Relaxed structures: Nb2WMo

Films of Nb2WMo with (110) faces were cut to different thicknesses. Each has the bulk's composition, and bare surfaces. The in-plane lattice was held at the bulk's, and all atoms relaxed.

Nb2WMo (Fm-3m), relaxed in r2SCAN (VASP):
{"group": "Fm-3m", "cell": {"a": 6.449}, "sites": [["Mo", "4b", 0, 0, 0.5], ["Nb", "8c", 0.25, 0.25, 0.25], ["W", "4a", 0, 0, 0]]}

The (110) surface of Nb2WMo (Fm-3m), 4.5 Å film, relaxed in r2SCAN (VASP):
8
Lattice="4.5601 0 0 0 6.4489 0 0 0 15.2614" pbc="T T F"
Nb 0 1.636 6.53
Nb 0 4.813 6.53
Mo 2.28 0 6.603
W 2.28 3.224 6.644
W 0 0 8.618
Nb 2.28 1.588 8.731
Mo 0 3.224 8.658
Nb 2.28 4.861 8.731

The (110) surface of Nb2WMo (Fm-3m), 4.5 Å film, relaxed in PBEsol (GPAW):
8
Lattice="4.5227 0 0 0 6.3961 0 0 0 15.2614" pbc="T T F"
Nb 0 1.614 6.533
Nb 0 4.782 6.533
Mo 2.261 0 6.635
W 2.261 3.198 6.653
W 0 0 8.608
Mo 0 3.198 8.626
Nb 2.261 1.584 8.728
Nb 2.261 4.812 8.728

The (110) surface of Nb2WMo (Fm-3m), 6.8 Å film, relaxed in r2SCAN (VASP):
12
Lattice="4.5601 0 0 0 6.4489 0 0 0 17.5227" pbc="T T F"
Mo 2.28 0 6.545
Nb 0 1.616 6.503
W 2.28 3.224 6.546
Nb 0 4.833 6.503
W 0 0 8.761
Nb 2.28 1.619 8.761
Mo 0 3.224 8.761
Nb 2.28 4.83 8.761
Mo 2.28 0 10.978
Nb 0 1.616 11.02
W 2.28 3.224 10.977
Nb 0 4.833 11.02

The (110) surface of Nb2WMo (Fm-3m), 6.8 Å film, relaxed in PBEsol (GPAW):
12
Lattice="4.5227 0 0 0 6.3961 0 0 0 17.5227" pbc="T T F"
Nb 0 1.603 6.522
Nb 0 4.793 6.522
Mo 2.261 0 6.575
W 2.261 3.198 6.571
W 0 0 8.761
Nb 2.261 1.606 8.761
Mo 0 3.198 8.761
Nb 2.261 4.79 8.761
Mo 2.261 0 10.948
Nb 0 1.603 11.001
W 2.261 3.198 10.952
Nb 0 4.793 11.001

The (110) surface of Nb2WMo (Fm-3m), 9.0 Å film, relaxed in r2SCAN (VASP):
16
Lattice="4.5601 0 0 0 6.4489 0 0 0 19.7841" pbc="T T F"
Nb 0 1.619 6.513
Nb 0 4.83 6.513
Mo 2.28 0 6.552
W 2.28 3.224 6.555
W 0 0 8.729
Nb 2.28 1.616 8.748
Mo 0 3.224 8.737
Nb 2.28 4.832 8.748
Mo 2.28 0 11.047
Nb 0 1.608 11.036
Nb 0 4.841 11.036
W 2.28 3.224 11.055
W 0 0 13.229
Mo 0 3.224 13.232
Nb 2.28 1.606 13.271
Nb 2.28 4.843 13.271

The (110) surface of Nb2WMo (Fm-3m), 9.0 Å film, relaxed in PBEsol (GPAW):
16
Lattice="4.5227 0 0 0 6.3961 0 0 0 19.7841" pbc="T T F"
Nb 0 1.605 6.542
Nb 0 4.791 6.542
Mo 2.261 0 6.587
W 2.261 3.198 6.589
W 0 0 8.741
Mo 0 3.198 8.748
Nb 2.261 1.603 8.759
Nb 2.261 4.793 8.759
Mo 2.261 0 11.036
Nb 0 1.595 11.025
W 2.261 3.198 11.044
Nb 0 4.801 11.025
W 0 0 13.196
Nb 2.261 1.593 13.242
Mo 0 3.198 13.197
Nb 2.261 4.803 13.242
